Relaxed structures: PdNiIn3

In PdNiIn3, every Pd atom was replaced by Cu or Ag. Each began in the structure of PdNiIn3, and the atoms and the lattice relaxed within its symmetry.

PdNiIn3 (P3m1), relaxed in r2SCAN (our DFT code):
{"group": "P3m1", "cell": {"a": 4.462, "c": 5.452}, "sites": [["In", "1a", 0, 0, 0.6388], ["In", "1b", "1/3", "2/3", 0.3481], ["In", "1c", "2/3", "1/3", 0.022], ["Ni", "1a", 0, 0, 0.1424], ["Pd", "1b", "1/3", "2/3", 0.8487]]}

PdNiIn3 (P3m1), relaxed in LDA (GPAW):
{"group": "P3m1", "cell": {"a": 4.382, "c": 5.359}, "sites": [["In", "1a", 0, 0, 0.6376], ["In", "1b", "1/3", "2/3", 0.3488], ["In", "1c", "2/3", "1/3", 0.0228], ["Ni", "1a", 0, 0, 0.1417], ["Pd", "1b", "1/3", "2/3", 0.8491]]}

PdNiIn3 (P3m1), relaxed in r2SCAN+rVV10 (our DFT code):
{"group": "P3m1", "cell": {"a": 4.441, "c": 5.431}, "sites": [["In", "1a", 0, 0, 0.6385], ["In", "1b", "1/3", "2/3", 0.3483], ["In", "1c", "2/3", "1/3", 0.0222], ["Ni", "1a", 0, 0, 0.1423], ["Pd", "1b", "1/3", "2/3", 0.8487]]}

PdNiIn3 (P3m1), relaxed in TM (VASP):
{"group": "P3m1", "cell": {"a": 4.434, "c": 5.428}, "sites": [["In", "1a", 0, 0, 0.6379], ["In", "1b", "1/3", "2/3", 0.3496], ["In", "1c", "2/3", "1/3", 0.0223], ["Ni", "1a", 0, 0, 0.1395], ["Pd", "1b", "1/3", "2/3", 0.8508]]}

CuNiIn3 (P3m1), relaxed in LDA (GPAW):
{"group": "P3m1", "cell": {"a": 4.375, "c": 5.191}, "sites": [["Cu", "1b", "1/3", "2/3", 0.8535], ["In", "1a", 0, 0, 0.6383], ["In", "1b", "1/3", "2/3", 0.3526], ["In", "1c", "2/3", "1/3", 0.0203], ["Ni", "1a", 0, 0, 0.1353]]}

CuNiIn3 (P3m1), relaxed in r2SCAN+rVV10 (our DFT code):
{"group": "P3m1", "cell": {"a": 4.441, "c": 5.265}, "sites": [["Cu", "1b", "1/3", "2/3", 0.8535], ["In", "1a", 0, 0, 0.6386], ["In", "1b", "1/3", "2/3", 0.3522], ["In", "1c", "2/3", "1/3", 0.0206], ["Ni", "1a", 0, 0, 0.1352]]}

CuNiIn3 (P3m1), relaxed in TM (VASP):
{"group": "P3m1", "cell": {"a": 4.426, "c": 5.262}, "sites": [["Cu", "1b", "1/3", "2/3", 0.8551], ["In", "1a", 0, 0, 0.6385], ["In", "1b", "1/3", "2/3", 0.3528], ["In", "1c", "2/3", "1/3", 0.019], ["Ni", "1a", 0, 0, 0.1346]]}

AgNiIn3 (P3m1), relaxed in r2SCAN (our DFT code):
{"group": "P3m1", "cell": {"a": 4.576, "c": 5.469}, "sites": [["Ag", "1b", "1/3", "2/3", 0.8438], ["In", "1a", 0, 0, 0.6265], ["In", "1b", "1/3", "2/3", 0.3456], ["In", "1c", "2/3", "1/3", 0.0531], ["Ni", "1a", 0, 0, 0.131]]}

AgNiIn3 (P3m1), relaxed in PBEsol (our DFT code):
{"group": "P3m1", "cell": {"a": 4.546, "c": 5.435}, "sites": [["Ag", "1b", "1/3", "2/3", 0.8457], ["In", "1a", 0, 0, 0.6265], ["In", "1b", "1/3", "2/3", 0.347], ["In", "1c", "2/3", "1/3", 0.0513], ["Ni", "1a", 0, 0, 0.1295]]}

AgNiIn3 (P3m1), relaxed in LDA (GPAW):
{"group": "P3m1", "cell": {"a": 4.481, "c": 5.365}, "sites": [["Ag", "1b", "1/3", "2/3", 0.8449], ["In", "1a", 0, 0, 0.6268], ["In", "1b", "1/3", "2/3", 0.3465], ["In", "1c", "2/3", "1/3", 0.0509], ["Ni", "1a", 0, 0, 0.1309]]}

AgNiIn3 (P3m1), relaxed in r2SCAN+rVV10 (our DFT code):
{"group": "P3m1", "cell": {"a": 4.55, "c": 5.445}, "sites": [["Ag", "1b", "1/3", "2/3", 0.8439], ["In", "1a", 0, 0, 0.6267], ["In", "1b", "1/3", "2/3", 0.3458], ["In", "1c", "2/3", "1/3", 0.0522], ["Ni", "1a", 0, 0, 0.1314]]}

AgNiIn3 (P3m1), relaxed in TM (VASP):
{"group": "P3m1", "cell": {"a": 4.533, "c": 5.435}, "sites": [["Ag", "1b", "1/3", "2/3", 0.8466], ["In", "1a", 0, 0, 0.6261], ["In", "1b", "1/3", "2/3", 0.3474], ["In", "1c", "2/3", "1/3", 0.051], ["Ni", "1a", 0, 0, 0.1289]]}

CuNiIn3 (P3m1), held on the lattice of PdNiIn3, relaxed in r2SCAN (our DFT code):
{"group": "P3m1", "cell": {"a": 4.462, "c": 5.452}, "sites": [["Cu", "1b", "1/3", "2/3", 0.8519], ["In", "1a", 0, 0, 0.6405], ["In", "1b", "1/3", "2/3", 0.3504], ["In", "1c", "2/3", "1/3", 0.0212], ["Ni", "1a", 0, 0, 0.136]]}

CuNiIn3 (P3m1), held on the lattice of PdNiIn3, relaxed in PBEsol (our DFT code):
{"group": "P3m1", "cell": {"a": 4.437, "c": 5.422}, "sites": [["Cu", "1b", "1/3", "2/3", 0.8533], ["In", "1a", 0, 0, 0.64], ["In", "1b", "1/3", "2/3", 0.3512], ["In", "1c", "2/3", "1/3", 0.0203], ["Ni", "1a", 0, 0, 0.1352]]}

CuNiIn3 (P3m1), held on the lattice of PdNiIn3, relaxed in LDA (GPAW):
{"group": "P3m1", "cell": {"a": 4.382, "c": 5.36}, "sites": [["Cu", "1b", "1/3", "2/3", 0.852], ["In", "1a", 0, 0, 0.6404], ["In", "1b", "1/3", "2/3", 0.3508], ["In", "1c", "2/3", "1/3", 0.0202], ["Ni", "1a", 0, 0, 0.1366]]}

CuNiIn3 (P3m1), held on the lattice of PdNiIn3, relaxed in r2SCAN+rVV10 (our DFT code):
{"group": "P3m1", "cell": {"a": 4.441, "c": 5.432}, "sites": [["Cu", "1b", "1/3", "2/3", 0.852], ["In", "1a", 0, 0, 0.6405], ["In", "1b", "1/3", "2/3", 0.3505], ["In", "1c", "2/3", "1/3", 0.0204], ["Ni", "1a", 0, 0, 0.1365]]}

CuNiIn3 (P3m1), held on the lattice of PdNiIn3, relaxed in TM (VASP):
{"group": "P3m1", "cell": {"a": 4.434, "c": 5.429}, "sites": [["Cu", "1b", "1/3", "2/3", 0.8549], ["In", "1a", 0, 0, 0.6402], ["In", "1b", "1/3", "2/3", 0.3512], ["In", "1c", "2/3", "1/3", 0.0184], ["Ni", "1a", 0, 0, 0.1352]]}
